Computed properties of Ca6AuIn (C2/m)

Ca6AuIn was derived from Ca6AuAl (C2/m; itself made from Li3Hg by substitution) by replacing Al by In.

PBE: plane-wave DFT (VASP), gave the structure
PET-OMAD-S: machine-learned potential, relaxed for itself

Computing times, on virtual CPUs of a shared server
Method | k-points | One run
PBE (VASP) | 7×7×5 | 2.7 min on 4 CPUs
r2SCAN+rVV10 (VASP) | 7×7×5 | 9.2 min on 8 CPUs
PET-OMAD-S | n/a | under 1 s on 1 CPU
One run is the wall time to compute the 8-atom cell from scratch, at fixed geometry with those k-points, plus any analysis of its bands, orbitals and charges, which differs between methods.

A machine-learned potential finds that this structure, once disturbed, distorts and gains at least 53 meV per atom. The density of states is a broadened average over interpolated bands, and can be 20% or more from the value at the Fermi level itself.

{"space_group": "C2/m (No. 12)", "abc_angstrom": [12.553, 5.695, 8.075], "angles": [90, 108.49, 90], "sites": [["In", "2a", 0, 0, 0], ["Ca", "4i", 0.195, 0, 0.3615], ["Ca", "4i", 0.793, 0, 0.1578], ["Ca", "4i", 0.4972, 0, 0.2611], ["Au", "2c", 0, 0, 0.5]]}

At 0 K, PET-OMAD-S finds a vibration that is very soft or unstable.

Method | Formation energy (eV/atom) | Volume per atom (Å³) | Bulk modulus (GPa) | Density of states at E_F (states/eV per atom)
PBE | −0.283 | 34.22 | n/a | 1.02
PET-OMAD-S | −0.277 | 32.69 | 24 | n/a

It has no band gap in PBE.